Relaxed structures: InGa3AlN5

One point defect at a time was put into InGa3AlN5: N vacancy (site 1 of 5); Al vacancy; In vacancy. The perfect cell has 50 atoms. Its lattice was held, and the atoms relaxed.

InGa3AlN5 (Imm2), relaxed in r2SCAN:
{"group": "Imm2", "cell": {"a": 3.224, "b": 3.225, "c": 22.947}, "sites": [["Al", "2a", 0, 0, 0.593], ["Ga", "2a", 0, 0, 0.403], ["Ga", "2a", 0, 0, 0.8064], ["Ga", "2a", 0, 0, 0.9996], ["In", "2a", 0, 0, 0.1981], ["N", "2b", 0, 0.5, 0.0483], ["N", "2b", 0, 0.5, 0.2586], ["N", "2b", 0, 0.5, 0.4512], ["N", "2b", 0, 0.5, 0.6371], ["N", "2b", 0, 0.5, 0.8547]]}

InGa3AlN5 (Imm2), relaxed in PBEsol:
{"group": "Imm2", "cell": {"a": 3.225, "b": 3.226, "c": 22.92}, "sites": [["Al", "2a", 0, 0, 0.5932], ["Ga", "2a", 0, 0, 0.4029], ["Ga", "2a", 0, 0, 0.8062], ["Ga", "2a", 0, 0, 0.9996], ["In", "2a", 0, 0, 0.1981], ["N", "2b", 0, 0.5, 0.0483], ["N", "2b", 0, 0.5, 0.2584], ["N", "2b", 0, 0.5, 0.4511], ["N", "2b", 0, 0.5, 0.6374], ["N", "2b", 0, 0.5, 0.8546]]}

InGa3AlN5 (Imm2), relaxed in r2SCAN+rVV10:
{"group": "Imm2", "cell": {"a": 3.217, "b": 3.219, "c": 22.901}, "sites": [["Al", "2a", 0, 0, 0.593], ["Ga", "2a", 0, 0, 0.403], ["Ga", "2a", 0, 0, 0.8064], ["Ga", "2a", 0, 0, 0.9996], ["In", "2a", 0, 0, 0.1981], ["N", "2b", 0, 0.5, 0.0483], ["N", "2b", 0, 0.5, 0.2586], ["N", "2b", 0, 0.5, 0.4511], ["N", "2b", 0, 0.5, 0.6371], ["N", "2b", 0, 0.5, 0.8547]]}

A neutral N vacancy (site 1 of 5) in InGa3AlN5 (Imm2), 50-atom cell, relaxed in r2SCAN:
49
Lattice="-6.4482 3.2251 0 -3.2241 -6.4503 0 -4.8362 -1.6126 11.4733" pbc="T T T"
Ga -6.45 -3.279 0.018
Ga -3.222 0.054 0.018
N -3.193 -4.834 1.086
N -6.443 -1.628 1.099
N -3.229 -1.598 1.099
N -6.479 1.609 1.086
Al -8.038 -1.613 2.126
Al -4.836 -1.613 2.114
Al -1.634 -1.612 2.126
Al -4.712 -4.836 2.171
Al -4.961 1.611 2.171
N -4.842 -6.439 3.119
N -8.054 -3.236 3.119
N -4.843 -3.232 3.115
N -8.06 0 3.131
N -4.829 0.007 3.115
In -6.446 -3.233 4.548
In -3.227 0.007 4.548
In -9.672 -3.225 4.563
In -3.219 -3.22 4.552
In -6.453 -0.005 4.552
N -9.67 -4.843 5.94
N -6.448 -4.838 5.941
N -9.674 -1.608 5.94
N -6.449 -1.619 5.935
N -3.224 -1.606 5.935
Ga -11.284 -4.836 7.032
Ga -8.059 -4.84 7.036
Ga -11.286 -1.61 7.036
Ga -8.061 -1.615 7.032
Ga -4.836 -1.613 7.029
N -8.057 -6.454 8.15
N -4.84 -3.221 8.15
N -8.06 0 8.142
N -11.28 -3.224 8.152
N -8.065 -3.227 8.152
Ga -9.673 -6.448 9.24
Ga -12.891 -3.229 9.248
Ga -6.454 -3.221 9.248
Ga -9.671 -0.002 9.24
Ga -9.672 -3.225 9.258
N -6.448 -4.838 10.35
N -12.889 -4.85 10.362
N -9.678 -4.847 10.367
N -9.666 -1.603 10.367
N -6.455 -1.6 10.362
Ga -8.056 -4.824 11.449
Ga -11.289 -1.626 11.449
Ga -4.836 -1.613 11.446

A neutral N vacancy (site 1 of 5) in InGa3AlN5 (Imm2), 50-atom cell, relaxed in PBEsol:
49
Lattice="-6.4498 3.2263 0 -3.2249 -6.4527 0 -4.8373 -1.6132 11.4601" pbc="T T T"
Ga -6.452 -3.28 0.021
Ga -3.223 0.054 0.021
N -3.198 -4.835 1.084
N -6.446 -1.629 1.099
N -3.229 -1.597 1.099
N -6.477 1.609 1.084
Al -8.043 -1.613 2.129
Al -4.837 -1.613 2.117
Al -1.631 -1.613 2.129
Al -4.729 -4.838 2.164
Al -4.946 1.611 2.164
N -4.845 -6.442 3.122
N -8.055 -3.237 3.122
N -4.847 -3.232 3.118
N -8.062 0 3.135
N -4.828 0.006 3.118
In -6.448 -3.233 4.544
In -3.222 -3.223 4.546
In -6.453 -0.004 4.546
In -3.227 0.007 4.544
In -9.675 -3.226 4.554
N -9.672 -4.843 5.928
N -6.45 -4.84 5.932
N -9.677 -1.609 5.928
N -6.45 -1.618 5.924
N -3.225 -1.608 5.924
Ga -11.286 -4.838 7.02
Ga -8.061 -4.841 7.024
Ga -11.288 -1.611 7.024
Ga -8.063 -1.615 7.02
Ga -4.837 -1.613 7.017
N -8.059 -6.457 8.138
N -11.282 -3.225 8.141
N -8.067 -3.228 8.141
N -4.841 -3.222 8.138
N -8.062 0 8.129
Ga -9.676 -6.451 9.229
Ga -12.893 -3.23 9.237
Ga -9.675 -3.226 9.247
Ga -6.456 -3.222 9.237
Ga -9.673 -0.002 9.229
N -6.45 -4.84 10.337
N -12.892 -4.853 10.351
N -9.682 -4.85 10.356
N -9.668 -1.603 10.356
N -6.458 -1.6 10.351
Ga -8.058 -4.826 11.437
Ga -11.292 -1.627 11.437
Ga -4.837 -1.613 11.435

A neutral N vacancy (site 1 of 5) in InGa3AlN5 (Imm2), 50-atom cell, relaxed in r2SCAN+rVV10:
49
Lattice="-6.4347 3.2185 0 -3.2173 -6.437 0 -4.826 -1.6093 11.4504" pbc="T T T"
Ga -6.437 -3.276 0.021
Ga -3.215 0.058 0.021
N -3.188 -4.824 1.082
N -6.43 -1.625 1.096
N -3.222 -1.593 1.096
N -6.464 1.605 1.082
Al -8.023 -1.609 2.122
Al -4.826 -1.609 2.11
Al -1.629 -1.609 2.122
Al -4.709 -4.826 2.162
Al -4.943 1.608 2.162
N -4.833 -6.426 3.113
N -8.037 -3.23 3.113
N -4.835 -3.225 3.108
N -8.043 0 3.125
N -4.817 0.007 3.108
In -6.432 -3.226 4.54
In -3.213 -3.214 4.543
In -6.439 -0.005 4.543
In -3.22 0.007 4.54
In -9.652 -3.219 4.552
N -9.65 -4.832 5.928
N -6.435 -4.828 5.931
N -9.654 -1.605 5.928
N -6.435 -1.615 5.924
N -3.217 -1.603 5.924
Ga -11.26 -4.826 7.018
Ga -8.042 -4.83 7.022
Ga -11.262 -1.607 7.022
Ga -8.044 -1.611 7.018
Ga -4.826 -1.609 7.016
N -8.039 -6.441 8.134
N -11.256 -3.217 8.136
N -8.048 -3.22 8.136
N -4.83 -3.214 8.134
N -8.043 0 8.125
Ga -9.653 -6.435 9.221
Ga -12.863 -3.223 9.23
Ga -9.652 -3.219 9.241
Ga -6.441 -3.214 9.23
Ga -9.651 -0.002 9.221
N -12.861 -4.841 10.342
N -9.659 -4.838 10.347
N -6.435 -4.828 10.328
N -9.645 -1.599 10.347
N -6.443 -1.596 10.342
Ga -8.039 -4.813 11.425
Ga -11.265 -1.624 11.425
Ga -4.826 -1.609 11.422

A neutral Al vacancy in InGa3AlN5 (Imm2), 50-atom cell, spin-polarized, relaxed in r2SCAN:
49
Lattice="-6.4482 3.2251 0 -3.2241 -6.4503 0 -4.8362 -1.6126 11.4733" pbc="T T T"
N -6.706 -4.829 0.934
N -2.966 -4.847 0.934
N -6.409 -1.601 1.088
N -3.224 -1.613 1.089
N -6.488 1.601 1.088
Al -1.63 -1.684 2.121
Al -4.818 -1.541 2.121
Al -7.984 -1.639 2.157
Al -4.913 1.639 2.157
N -8.06 -3.225 3.16
N -8.047 -0.058 3.152
N -4.849 0.058 3.152
N -4.844 -6.739 3.32
N -4.828 -2.936 3.32
In -9.664 -3.21 4.566
In -6.457 -3.241 4.566
In -9.64 -0.001 4.561
In -6.448 0 4.562
In -3.256 0.001 4.561
N -9.663 -4.84 5.953
N -6.451 -4.843 5.951
N -9.67 -1.608 5.951
N -6.458 -1.61 5.953
N -3.224 -1.613 5.966
Ga -11.281 -4.835 7.035
Ga -8.061 -4.841 7.041
Ga -11.284 -1.613 7.034
Ga -8.06 -1.61 7.041
Ga -4.84 -1.616 7.035
N -8.063 -6.453 8.144
N -11.284 -3.223 8.141
N -8.06 -3.225 8.141
N -4.837 -3.228 8.141
N -8.057 0.003 8.144
Ga -9.672 -6.45 9.244
Ga -12.899 -3.223 9.238
Ga -9.672 -3.226 9.234
Ga -6.449 -3.224 9.234
Ga -9.67 -0.002 9.238
N -12.896 -4.838 10.333
N -9.67 -4.838 10.342
N -6.447 -4.833 10.334
N -9.674 -1.618 10.334
N -6.451 -1.613 10.342
Ga -11.267 -4.803 11.445
Ga -8.073 -4.818 11.445
Ga -11.284 -1.613 11.44
Ga -8.048 -1.633 11.445
Ga -4.853 -1.647 11.445

A neutral Al vacancy in InGa3AlN5 (Imm2), 50-atom cell, spin-polarized, relaxed in PBEsol:
49
Lattice="-6.4498 3.2263 0 -3.2249 -6.4527 0 -4.8373 -1.6132 11.4601" pbc="T T T"
N -6.697 -4.831 0.941
N -2.978 -4.848 0.941
N -6.41 -1.602 1.084
N -3.225 -1.613 1.083
N -6.49 1.602 1.084
Al -1.631 -1.684 2.12
Al -7.995 -1.64 2.149
Al -4.819 -1.543 2.12
Al -4.904 1.64 2.149
N -8.062 -3.226 3.165
N -8.049 -0.057 3.156
N -4.85 0.057 3.156
N -4.845 -6.739 3.321
N -4.829 -2.94 3.321
In -9.668 -3.214 4.556
In -6.457 -3.239 4.556
In -9.646 -0.001 4.552
In -6.45 0 4.554
In -3.253 0.001 4.552
N -9.665 -4.844 5.945
N -6.453 -4.844 5.939
N -9.672 -1.609 5.939
N -6.459 -1.609 5.945
N -3.225 -1.613 5.958
Ga -11.282 -4.838 7.026
Ga -8.06 -4.841 7.03
Ga -11.287 -1.613 7.021
Ga -8.064 -1.612 7.03
Ga -4.842 -1.615 7.026
N -8.065 -6.455 8.132
N -11.286 -3.223 8.128
N -8.062 -3.226 8.129
N -4.839 -3.229 8.128
N -8.06 0.002 8.132
Ga -9.675 -6.453 9.236
Ga -12.9 -3.222 9.229
Ga -9.673 -3.231 9.226
Ga -6.452 -3.222 9.226
Ga -9.674 -0.004 9.229
N -12.9 -4.84 10.316
N -9.672 -4.84 10.329
N -6.447 -4.834 10.319
N -9.678 -1.619 10.319
N -6.452 -1.613 10.329
Ga -11.269 -4.818 11.441
Ga -8.075 -4.831 11.441
Ga -11.287 -1.613 11.428
Ga -8.049 -1.621 11.441
Ga -4.855 -1.635 11.441

A neutral Al vacancy in InGa3AlN5 (Imm2), 50-atom cell, spin-polarized, relaxed in r2SCAN+rVV10:
49
Lattice="-6.4347 3.2185 0 -3.2173 -6.437 0 -4.826 -1.6093 11.4504" pbc="T T T"
N -6.688 -4.819 0.937
N -2.964 -4.836 0.937
N -6.397 -1.597 1.086
N -3.217 -1.609 1.085
N -6.472 1.598 1.086
Al -1.626 -1.676 2.115
Al -4.808 -1.543 2.115
Al -7.968 -1.634 2.155
Al -4.901 1.634 2.155
N -8.029 -0.053 3.147
N -4.84 0.053 3.147
N -8.043 -3.219 3.156
N -4.834 -6.707 3.302
N -4.818 -2.948 3.302
In -9.645 -3.201 4.556
In -6.442 -3.236 4.556
In -9.622 -0.003 4.551
In -6.435 0 4.554
In -3.247 0.003 4.551
N -9.643 -4.829 5.941
N -6.437 -4.833 5.941
N -9.649 -1.604 5.941
N -6.443 -1.608 5.941
N -3.217 -1.609 5.952
Ga -11.258 -4.825 7.021
Ga -8.044 -4.83 7.027
Ga -11.261 -1.609 7.021
Ga -8.043 -1.607 7.027
Ga -4.829 -1.612 7.021
N -8.046 -6.44 8.127
N -11.26 -3.216 8.125
N -8.043 -3.219 8.125
N -4.826 -3.221 8.125
N -8.04 0.003 8.127
Ga -9.652 -6.437 9.226
Ga -12.872 -3.216 9.221
Ga -9.652 -3.22 9.217
Ga -6.435 -3.217 9.217
Ga -9.649 -0.002 9.221
N -12.869 -4.828 10.314
N -9.65 -4.828 10.321
N -6.434 -4.823 10.314
N -9.653 -1.614 10.314
N -6.437 -1.609 10.321
Ga -11.243 -4.795 11.424
Ga -8.057 -4.809 11.423
Ga -11.261 -1.609 11.417
Ga -8.03 -1.628 11.423
Ga -4.843 -1.642 11.424

A neutral In vacancy in InGa3AlN5 (Imm2), 50-atom cell, spin-polarized, relaxed in r2SCAN:
49
Lattice="-6.4482 3.2251 0 -3.2241 -6.4503 0 -4.8362 -1.6126 11.4733" pbc="T T T"
Ga -6.448 -3.225 0.01
N -6.441 -4.863 1.087
N -3.224 -4.838 1.098
N -6.456 -1.587 1.087
N -3.221 -1.609 1.112
N -6.451 1.609 1.112
Al -4.843 -4.852 2.131
Al -8.053 -1.599 2.131
Al -4.861 -1.603 2.125
Al -4.811 1.603 2.125
Al -1.612 -1.613 2.159
N -8.041 -3.226 3.059
N -4.855 -3.224 3.059
N -4.836 0 3.144
N -4.772 -6.448 3.167
N -8.124 -0.003 3.167
In -6.419 -6.333 4.498
In -9.523 -3.25 4.548
In -3.374 -3.2 4.548
In -6.478 -0.118 4.498
N -9.668 -4.901 5.904
N -9.672 -1.613 5.922
N -3.229 -1.549 5.904
N -6.449 -4.91 6.057
N -6.447 -1.541 6.057
Ga -11.284 -4.838 6.993
Ga -8.103 -4.838 7.049
Ga -4.793 -1.612 7.049
Ga -11.247 -1.604 7.052
Ga -8.098 -1.621 7.052
N -11.28 -3.237 8.135
N -8.08 -3.23 8.147
N -4.816 -3.221 8.147
N -8.064 0.012 8.135
N -8.06 -6.45 8.157
Ga -6.448 -3.225 9.235
Ga -9.68 -6.45 9.255
Ga -12.889 -3.226 9.255
Ga -9.682 -3.232 9.262
Ga -9.663 0.007 9.262
N -6.451 -4.83 10.341
N -9.672 -1.613 10.347
N -6.446 -1.62 10.341
N -12.893 -4.836 10.362
N -9.676 -4.84 10.362
Ga -8.059 -4.834 11.471
Ga -11.288 -1.6 11.455
Ga -8.057 -1.625 11.455
Ga -4.838 -1.616 11.471

A neutral In vacancy in InGa3AlN5 (Imm2), 50-atom cell, spin-polarized, relaxed in PBEsol (doubtful):
49
Lattice="-6.4498 3.2263 0 -3.2249 -6.4527 0 -4.8373 -1.6132 11.4601" pbc="T T T"
Ga -6.45 -3.226 0.015
N -6.446 -4.862 1.101
N -3.225 -4.84 1.079
N -6.454 -1.591 1.101
N -3.21 -1.606 1.107
N -6.464 1.606 1.107
Al -4.832 -4.868 2.124
Al -8.068 -1.585 2.124
Al -4.843 -1.586 2.124
Al -4.832 1.586 2.124
Al -1.612 -1.613 2.175
N -8.122 -3.227 3.025
N -4.778 -3.226 3.025
N -4.784 -6.448 3.182
N -8.116 -0.004 3.182
N -4.837 0 3.165
In -6.426 -6.278 4.541
In -6.473 -0.174 4.541
In -9.536 -3.26 4.569
In -3.363 -3.192 4.569
N -9.667 -4.916 5.903
N -9.675 -1.613 5.923
N -3.232 -1.536 5.903
N -6.45 -4.782 6.007
N -6.449 -1.671 6.007
Ga -11.287 -4.84 6.988
Ga -8.066 -4.834 7.022
Ga -11.285 -1.59 7.023
Ga -8.064 -1.636 7.023
Ga -4.834 -1.619 7.022
N -8.062 -6.453 8.146
N -11.283 -3.234 8.124
N -8.087 -3.233 8.149
N -4.813 -3.22 8.149
N -8.067 0.008 8.124
Ga -9.681 -6.447 9.233
Ga -12.893 -3.232 9.233
Ga -9.686 -3.229 9.245
Ga -6.45 -3.226 9.219
Ga -9.663 0.002 9.245
N -6.451 -4.836 10.329
N -9.675 -1.613 10.344
N -6.448 -1.616 10.329
N -12.89 -4.839 10.353
N -9.684 -4.84 10.353
Ga -8.061 -4.83 11.447
Ga -11.294 -1.606 11.439
Ga -8.055 -1.62 11.439
Ga -4.839 -1.622 11.447

A neutral In vacancy in InGa3AlN5 (Imm2), 50-atom cell, spin-polarized, relaxed in r2SCAN+rVV10:
49
Lattice="-6.4347 3.2185 0 -3.2173 -6.437 0 -4.826 -1.6093 11.4504" pbc="T T T"
Ga -6.435 -3.219 0.009
N -6.427 -4.854 1.084
N -3.217 -4.828 1.097
N -6.443 -1.583 1.084
N -3.215 -1.607 1.111
N -6.437 1.607 1.111
Al -4.834 -4.843 2.128
Al -8.036 -1.594 2.128
Al -4.852 -1.598 2.122
Al -4.8 1.598 2.122
Al -1.609 -1.609 2.157
N -8.016 -3.219 3.058
N -4.853 -3.218 3.058
N -4.826 0 3.139
N -4.759 -6.435 3.163
N -8.11 -0.002 3.163
In -6.404 -6.313 4.492
In -9.499 -3.245 4.542
In -3.37 -3.192 4.542
In -6.465 -0.124 4.492
N -9.648 -4.895 5.892
N -9.652 -1.609 5.91
N -3.221 -1.542 5.892
N -6.436 -4.884 6.038
N -6.434 -1.553 6.038
Ga -11.261 -4.828 6.978
Ga -8.085 -4.827 7.033
Ga -11.225 -1.598 7.036
Ga -8.079 -1.62 7.036
Ga -4.784 -1.61 7.033
N -8.043 -6.437 8.139
N -11.258 -3.229 8.116
N -8.064 -3.223 8.132
N -4.805 -3.214 8.132
N -8.046 0.011 8.116
Ga -9.659 -6.436 9.235
Ga -12.862 -3.219 9.235
Ga -9.663 -3.225 9.243
Ga -6.435 -3.219 9.215
Ga -9.641 0.006 9.243
N -12.865 -4.825 10.34
N -9.656 -4.83 10.34
N -6.438 -4.821 10.32
N -9.652 -1.609 10.326
N -6.432 -1.616 10.32
Ga -8.042 -4.824 11.447
Ga -11.264 -1.596 11.431
Ga -8.04 -1.623 11.431
Ga -4.828 -1.613 11.447
